YCr4Mn4Fe4 (I4/mmm)

The starting structure is that of YMn8Fe4 (I4/mmm), with the Mn on one of its sites replaced by Cr.

Method
VASP relaxed the atoms and the lattice in PBE, with PBE PAW potentials (Cr_pv, Mn_pv, Fe_pv, Y_sv), a 520 eV cutoff, Gaussian smearing of 0.1 eV and 6×6×6 k-points along the computed cell's own vectors. The spins are collinear and spin–orbit coupling is left out, so no moment has an orbital part. An atom's moment is the part within a sphere round it, so the atoms' moments needn't add up to the cell's. In a test, such moments on V to Ni lay typically 0.2 to 0.4 μB from measured ordered moments. In a test, a search of spin orders like the one below ended with antiparallel spins for three in four known antiferromagnets, and with parallel ones for seven in eight ferromagnets.

Computing times, on virtual CPUs of a shared Intel Xeon server
Method | k-points | Work | Runs | Total CPU time
PBE (VASP) | 6×6×6 | 1 cell of 13 atoms, relaxed | 7 | 36 h
A total includes any relaxation, mostly from another method's geometry, and further runs for band edges, spin states, other properties or references, whose cells and meshes can differ.

The PBE formation energy is against the pure elements, each relaxed by the same method, and has no fitted corrections. In a test on known compounds, such values lay typically 0.05 eV per atom from measured enthalpies, and over 0.18 in one case of ten.

Results
Net spin moment of the 13-atom cell: PBE gives 4.14 μB
Formation energy: PBE gives 0.079 eV/atom
Volume: PBE gives 12.40 Å³ per atom

In PBE the state given has antiparallel spins that don't cancel, and no gap or one of under 0.1 eV. Its spins started with sizes of 3 μB on Cr, 4 μB on Mn and 3 μB on Fe. The crystal was first relaxed from a start with parallel spins, and two other patterns of signs were then tried at that geometry. The first state is the one given. The nearest other had antiparallel spins that cancel, and lay 9 meV per atom of Cr, Fe or Mn above it. So small a difference leaves the true order open. The relaxation kept the symmetry of the atoms and their starting spins. Any distortions of under 0.02 Å were then averaged out.

As the formation energy is positive, the crystal is unstable against its elements in this method.

Structure
The crystal is tetragonal, I4/mmm (No. 139), with a = 8.245 Å, c = 4.742 Å. These and the sites are of the conventional cell, and the computed one has 13 atoms.

Element | Site | Position | Spin moment in PBE (μB)
Cr | 8j | 0, 0.2345, 1/2 | −0.76
Mn | 8i | 0, 0.3594, 0 | 1.25
Fe | 8f | 1/4, 1/4, 1/4 | 0.55
Y | 2a | 0, 0, 0 | −0.03